Relaxed structures: Sn7Ge9

One point defect at a time was put into Sn7Ge9: Ge vacancy (site 9 of 9); Sn vacancy (site 2 of 7). The perfect cell has 48 atoms. Its lattice was held, and the atoms relaxed.

Sn7Ge9 (P3m1), relaxed in PBEsol:
{"group": "P3m1", "cell": {"a": 4.272, "c": 28.244}, "sites": [["Ge", "1a", 0, 0, 0.0172], ["Ge", "1a", 0, 0, 0.5085], ["Ge", "1a", 0, 0, 0.7642], ["Ge", "1b", "1/3", "2/3", 0.1431], ["Ge", "1b", "1/3", "2/3", 0.2303], ["Ge", "1b", "1/3", "2/3", 0.3953], ["Ge", "1b", "1/3", "2/3", 0.4833], ["Ge", "1b", "1/3", "2/3", 0.7392], ["Ge", "1b", "1/3", "2/3", 0.8909], ["Sn", "1a", 0, 0, 0.1108], ["Sn", "1a", 0, 0, 0.2628], ["Sn", "1a", 0, 0, 0.3632], ["Sn", "1a", 0, 0, 0.6024], ["Sn", "1a", 0, 0, 0.8588], ["Sn", "1b", "1/3", "2/3", 0.6452], ["Sn", "1b", "1/3", "2/3", 0.9847]]}

A neutral Ge vacancy (site 9 of 9) in Sn7Ge9 (P3m1), 48-atom cell, spin-polarized, relaxed in r2SCAN:
{"group": "P31m", "cell": {"a": 7.413, "c": 28.33}, "sites": [["Ge", "1a", 0, 0, 0.2617], ["Ge", "1a", 0, 0, 0.5155], ["Ge", "1a", 0, 0, 0.6039], ["Ge", "1a", 0, 0, 0.7705], ["Ge", "1a", 0, 0, 0.8575], ["Ge", "2b", "1/3", "2/3", 0.1106], ["Ge", "2b", "1/3", "2/3", 0.2567], ["Ge", "2b", "1/3", "2/3", 0.5161], ["Ge", "2b", "1/3", "2/3", 0.6042], ["Ge", "2b", "1/3", "2/3", 0.7715], ["Ge", "2b", "1/3", "2/3", 0.8589], ["Ge", "3c", 0, 0.323, 0.9863], ["Ge", "3c", 0, 0.3273, 0.2322], ["Ge", "3c", 0, 0.3344, 0.4901], ["Sn", "1a", 0, 0, 0.0304], ["Sn", "1a", 0, 0, 0.3553], ["Sn", "2b", "1/3", "2/3", 0.0167], ["Sn", "2b", "1/3", "2/3", 0.3514], ["Sn", "3c", 0, 0.2852, 0.1366], ["Sn", "3c", 0, 0.3311, 0.8924], ["Sn", "3c", 0, 0.3332, 0.6367], ["Sn", "3c", 0, 0.334, 0.7377], ["Sn", "3c", 0, 0.3372, 0.3959]]}

A neutral Ge vacancy (site 9 of 9) in Sn7Ge9 (P3m1), 48-atom cell, spin-polarized, relaxed in PBEsol:
{"group": "P31m", "cell": {"a": 7.398, "c": 28.244}, "sites": [["Ge", "1a", 0, 0, 0.2603], ["Ge", "1a", 0, 0, 0.5143], ["Ge", "1a", 0, 0, 0.6034], ["Ge", "1a", 0, 0, 0.7713], ["Ge", "1a", 0, 0, 0.8587], ["Ge", "2b", "1/3", "2/3", 0.1145], ["Ge", "2b", "1/3", "2/3", 0.253], ["Ge", "2b", "1/3", "2/3", 0.5152], ["Ge", "2b", "1/3", "2/3", 0.6039], ["Ge", "2b", "1/3", "2/3", 0.773], ["Ge", "2b", "1/3", "2/3", 0.8611], ["Ge", "3c", 0, 0.3227, 0.9892], ["Ge", "3c", 0, 0.3242, 0.2297], ["Ge", "3c", 0, 0.335, 0.489], ["Sn", "1a", 0, 0, 0.0347], ["Sn", "1a", 0, 0, 0.3543], ["Sn", "2b", "1/3", "2/3", 0.02], ["Sn", "2b", "1/3", "2/3", 0.3483], ["Sn", "3c", 0, 0.2711, 0.1331], ["Sn", "3c", 0, 0.3295, 0.8947], ["Sn", "3c", 0, 0.3332, 0.6369], ["Sn", "3c", 0, 0.3345, 0.7384], ["Sn", "3c", 0, 0.3394, 0.3942]]}

A neutral Sn vacancy (site 2 of 7) in Sn7Ge9 (P3m1), 48-atom cell, relaxed in r2SCAN:
{"group": "P31m", "cell": {"a": 7.413, "c": 28.33}, "sites": [["Ge", "1a", 0, 0, 0.2358], ["Ge", "1a", 0, 0, 0.4925], ["Ge", "1a", 0, 0, 0.9827], ["Ge", "2b", "1/3", "2/3", 0.236], ["Ge", "2b", "1/3", "2/3", 0.4939], ["Ge", "2b", "1/3", "2/3", 0.9797], ["Ge", "3c", 0, 0.6658, 0.1081], ["Ge", "3c", 0, 0.6665, 0.2617], ["Ge", "3c", 0, 0.6691, 0.5193], ["Ge", "3c", 0, 0.6715, 0.8514], ["Ge", "3c", 0, 0.6784, 0.6075], ["Ge", "3c", 0, 0.7102, 0.7645], ["Sn", "1a", 0, 0, 0.1407], ["Sn", "1a", 0, 0, 0.3985], ["Sn", "1a", 0, 0, 0.6531], ["Sn", "1a", 0, 0, 0.8894], ["Sn", "2b", "1/3", "2/3", 0.1412], ["Sn", "2b", "1/3", "2/3", 0.3994], ["Sn", "2b", "1/3", "2/3", 0.6379], ["Sn", "2b", "1/3", "2/3", 0.7383], ["Sn", "2b", "1/3", "2/3", 0.885], ["Sn", "3c", 0, 0.6645, 0.0139], ["Sn", "3c", 0, 0.6659, 0.356]]}

A neutral Sn vacancy (site 2 of 7) in Sn7Ge9 (P3m1), 48-atom cell, relaxed in PBEsol:
{"group": "P31m", "cell": {"a": 7.398, "c": 28.244}, "sites": [["Ge", "1a", 0, 0, 0.2362], ["Ge", "1a", 0, 0, 0.4944], ["Ge", "1a", 0, 0, 0.9813], ["Ge", "2b", "1/3", "2/3", 0.2363], ["Ge", "2b", "1/3", "2/3", 0.4976], ["Ge", "2b", "1/3", "2/3", 0.9762], ["Ge", "3c", 0, 0.6654, 0.1069], ["Ge", "3c", 0, 0.6662, 0.2623], ["Ge", "3c", 0, 0.6717, 0.5224], ["Ge", "3c", 0, 0.6762, 0.8468], ["Ge", "3c", 0, 0.6798, 0.6114], ["Ge", "3c", 0, 0.7342, 0.7581], ["Sn", "1a", 0, 0, 0.1401], ["Sn", "1a", 0, 0, 0.3999], ["Sn", "1a", 0, 0, 0.6586], ["Sn", "1a", 0, 0, 0.8875], ["Sn", "2b", "1/3", "2/3", 0.1408], ["Sn", "2b", "1/3", "2/3", 0.4022], ["Sn", "2b", "1/3", "2/3", 0.6409], ["Sn", "2b", "1/3", "2/3", 0.7419], ["Sn", "2b", "1/3", "2/3", 0.8804], ["Sn", "3c", 0, 0.6629, 0.0119], ["Sn", "3c", 0, 0.6644, 0.3575]]}
